Relaxed structures: BeZnI3Br

In BeZnI3Br, every Be atom was replaced by Mg, Co, Cu or Cd. Each began in the structure of BeZnI3Br, and the atoms and the lattice relaxed within its symmetry.

BeZnI3Br (P1), relaxed in rVV10:
6
Lattice="-3.18 2.9868 5.5486 3.2006 -2.9556 5.5434 3.1127 2.8853 -5.5317" pbc="T T T"
Zn 3.105 2.879 -5.518
I 1.74 1.325 -1.446
I 4.576 1.379 1.378
Br 1.375 1.653 4.29
Be 0.02 2.903 5.504
I -1.46 1.531 6.934

BeZnI3Br (P1), relaxed in HSE06+D3(BJ):
6
Lattice="-3.1102 2.9296 5.5078 3.1284 -2.9077 5.5061 3.0511 2.8457 -5.4957" pbc="T T T"
I 1.702 1.31 -1.421
I 4.485 1.358 1.361
Br 1.35 1.622 4.265
Be 0.019 2.856 5.47
Zn 3.057 2.85 5.52
I -1.426 1.504 6.873

MgZnI3Br (P1), relaxed in r2SCAN+D3(BJ):
6
Lattice="-3.3023 2.9841 5.8247 3.2861 -2.9561 5.7992 3.338 2.9984 -5.8095" pbc="T T T"
I 1.565 1.428 -1.525
I 1.61 4.506 1.492
Br 1.765 1.667 4.47
Mg 0.038 2.938 5.773
Zn 3.314 3.021 5.812
I 1.684 -1.475 7.242

MgZnI3Br (P1), relaxed in HSE06+D3(BJ):
6
Lattice="-3.2905 2.8291 5.7895 3.2505 -2.8174 5.758 3.3069 2.8359 -5.782" pbc="T T T"
I 1.567 1.419 -1.531
I 1.58 4.222 1.52
Br 1.72 1.502 4.394
Mg 0.014 2.751 5.721
Zn 3.26 2.843 5.76
I 1.648 -1.356 7.209

CoZnI3Br (P1), spin-polarized, relaxed in r2SCAN+D3(BJ):
6
Lattice="-3.2255 2.9931 5.7239 3.219 -2.9663 5.7059 3.2078 2.9494 -5.7094" pbc="T T T"
I 1.624 1.382 -1.484
I 4.795 1.445 1.406
Br 1.586 1.651 4.401
Co 0.007 2.947 5.694
Zn 3.186 2.955 5.71
I -1.607 1.532 7.157

CoZnI3Br (P1), spin-polarized, relaxed in HSE06+D3(BJ):
6
Lattice="-3.2189 2.8406 5.6961 3.2123 -2.8265 5.6843 3.2075 2.8182 -5.6878" pbc="T T T"
I 1.61 1.385 -1.494
I 1.596 4.226 1.48
Br 1.599 1.508 4.347
Co 0.01 2.789 5.659
Zn 3.188 2.807 5.678
I 1.59 -1.382 7.103

CuZnI3Br (P1), relaxed in r2SCAN+D3(BJ):
6
Lattice="-3.2456 2.7618 5.8473 3.2291 -2.7766 5.8527 3.1089 2.6333 -5.8614" pbc="T T T"
I 1.614 1.315 -1.528
I 1.457 3.988 1.481
Br 1.504 1.372 4.443
Zn 3.065 2.587 5.82
Cu -0.061 2.658 5.792
I 1.622 -1.375 7.351

CuZnI3Br (P1), relaxed in HSE06+D3(BJ):
6
Lattice="-3.1741 2.3467 5.2073 3.1907 -3.0253 5.5527 3.165 3.032 -5.5389" pbc="T T T"
I 1.603 1.492 -1.425
I 1.589 3.864 1.091
Br 1.622 1.052 3.881
Cu 0.001 2.298 5.165
Zn 3.18 2.314 5.214
I 1.553 -1.608 6.953

CdZnI3Br (P1), relaxed in r2SCAN+D3(BJ):
6
Lattice="-3.3806 2.9277 5.8387 3.3475 -2.8863 5.7964 3.4541 2.9772 -5.8161" pbc="T T T"
I 1.548 1.441 -1.549
I 1.642 4.429 1.519
Br 1.883 1.635 4.448
Cd 0.028 2.937 5.828
Zn 3.408 2.992 5.79
I 1.775 -1.405 7.25

CdZnI3Br (P1), relaxed in HSE06+D3(BJ):
6
Lattice="-3.3845 2.696 5.9483 3.3055 -2.6735 5.8861 3.439 2.7359 -5.9338" pbc="T T T"
I 1.547 1.404 -1.587
I 1.618 4.015 1.569
Br 1.822 1.419 4.481
Cd -0.007 2.673 5.911
Zn 3.349 2.732 5.87
I 1.739 -1.241 7.383
